Computed properties of Tl2SbBi (F-43m)

Tl2SbBi was derived from Ga2SbBi (P-4m2) by replacing Ga by Tl, then rearranging the Sb and Bi atoms into a pattern of space group F-43m.

How was it computed?
r2SCAN: meta-GGA DFT (VASP), gave the structure
HSE06: hybrid DFT (VASP), at the r2SCAN geometry
PBEsol: plane-wave DFT (VASP), relaxed for itself

Computing times, on virtual CPUs of a shared Intel Xeon server
Method | k-points | One run
r2SCAN (VASP) | 5×5×5 | not given
r2SCAN (GPAW) | 5×5×5 | 23 min on 8 CPUs
PBEsol (VASP) | 5×5×5 | not given
SCAN+rVV10 (VASP) | 5×5×5 | not given
HSE06 (VASP) | 6×6×6 | not given
One run is the wall time to compute the 16-atom cell from scratch, at fixed geometry with those k-points, plus any analysis of its bands, orbitals and charges, which differs between methods. HSE06 (VASP) takes its exact exchange from every second k-point along each axis.

HSE06 tends to make a metal's bands too wide and its moments too large, so a GGA is often nearer to measurement. The density of states is a broadened average over interpolated bands, and can be 20% or more from the value at the Fermi level itself. The k-mesh alone can make changes of about 3% in the density of states, so its trend here is hardly resolved.

Where are the atoms?
The crystal is cubic (F-43m). Its primitive cell in fractional coordinates:
a, b, c = 9.62, 9.62, 9.62 Å; α, β, γ = 120°, 90°, 120°
Tl 0.3786 0.25 0.1286
Tl 0.383 0.75 0.633
Tl 0.8786 0.25 0.6286
Tl 0.8742 0.75 0.1242
Tl 0.383 0.75 0.1242
Tl 0.383 0.2588 0.633
Tl 0.8742 0.75 0.633
Tl 0.8742 0.2412 0.1242
Sb 0.5034 0.0005 0.0039
Sb 0.5034 0.4995 0.5029
Sb 0.0044 0.0005 0.0039
Sb 0.5034 0.4995 0.0039
Bi 0.0041 0.9991 0.5032
Bi 0.0041 0.5009 0.005
Bi 0.0041 0.5009 0.5032
Bi 0.5022 0.9991 0.5032

What does the calculation predict?
Formation energy (eV/atom): r2SCAN gives 0.128, PBEsol gives 0.203
Volume per atom (Å³): r2SCAN gives 39.34, PBEsol gives 38.50
Density of states within 0.4 eV of E_F (states/eV per atom): r2SCAN gives 0.19, HSE06 gives 0.15, PBEsol gives 0.22

It has no band gap in r2SCAN, and the states at the Fermi level are mainly Bi p and Sb p. It has none in HSE06 either.

What is known of its stability?
At 0 K, the machine-learned potential PET-OMat-S finds a vibration that is very soft or unstable. In r2SCAN it is unstable against its elements.